Crystal record: Sm6Co2In (Immm)

The starting structure is Materials Project mp-646586.

Method
VASP relaxed the atoms and the lattice in PBE, with PBE PAW potentials (Co, In_d, Sm_3), a 520 eV cutoff, Gaussian smearing of 0.1 eV and 4×4×4 k-points along the computed cell's own vectors. The spins are collinear and spin–orbit coupling is left out, so no moment has an orbital part. An atom's moment is the part within a sphere round it, so the atoms' moments needn't add up to the cell's.

Computing times, on virtual CPUs of a shared Intel Xeon server
Method | k-points | Work | Runs | Total CPU time
PBE (VASP) | 4×4×4 | 1 cell of 18 atoms, relaxed | 5 | 8.3 h
A total includes any relaxation, mostly from another method's geometry, and further runs for band edges, spin states, other properties or references, whose cells and meshes can differ.

The 4f electrons of Sm are frozen in the core, as in Sm³⁺, so no computed moment includes theirs. By Hund's rules the free ion has 0.71 μB, from spin and orbit together, and a crystal's field can lower that. The PBE formation energy is against the pure elements, each relaxed by the same method, and has no fitted corrections. In a test on known compounds, such values lay typically 0.05 eV per atom from measured enthalpies, and over 0.18 in one case of ten. It doesn't show whether the crystal is stable against other compounds.

Structure
The crystal is orthorhombic (Immm). Its 18-atom cell in JSON:
{"lattice_angstrom": [[-4.7648, 4.9673, 5.0825], [4.7648, -4.9673, 5.0825], [4.7648, 4.9673, -5.0825]], "species": ["Co", "Co", "Co", "Co", "In", "In", "Sm", "Sm", "Sm", "Sm", "Sm", "Sm", "Sm", "Sm", "Sm", "Sm", "Sm", "Sm"], "fractional": [[0.3382, 0.5, 0.8382], [0.8887, 0.8887, 0.0], [0.1113, 0.1113, 0.0], [0.6618, 0.5, 0.1618], [0.5, 0.0, 0.5], [0.0, 0.5, 0.5], [0.6765, 0.8629, 0.1864], [0.8163, 0.2139, 0.0302], [0.9702, 0.2651, 0.7051], [0.3235, 0.1371, 0.8136], [0.6765, 0.4902, 0.8136], [0.8163, 0.7861, 0.6023], [0.0298, 0.7349, 0.2949], [0.1837, 0.7861, 0.9698], [0.56, 0.2651, 0.2949], [0.1837, 0.2139, 0.3977], [0.44, 0.7349, 0.7051], [0.3235, 0.5098, 0.1864]]}

Spin moments in μB, without the 4f electrons of Sm, in the same order of atoms:
PBE: 0.00 0.00 0.00 0.00 0.00 0.00 0.00 0.00 0.00 0.00 0.00 0.00 0.00 0.00 0.00 0.00 0.00 0.00

Results
Net spin moment of the 18-atom cell, without the 4f electrons of Sm: PBE gives 0.00 μB
Formation energy: PBE gives −0.211 eV/atom
Volume: PBE gives 26.73 Å³ per atom

In PBE the state given has no atom with a moment of 0.1 μB or more, and no gap or one of under 0.1 eV. Its spins started with sizes of 2.5 μB on Co. The crystal was first relaxed from a start with parallel spins, and two other patterns of signs were then tried at that geometry. Both ended with much the same moments as the first. An order that wasn't tried may lie lower. The relaxation kept the symmetry of the atoms and their starting spins. Any distortions of under 0.02 Å were then averaged out.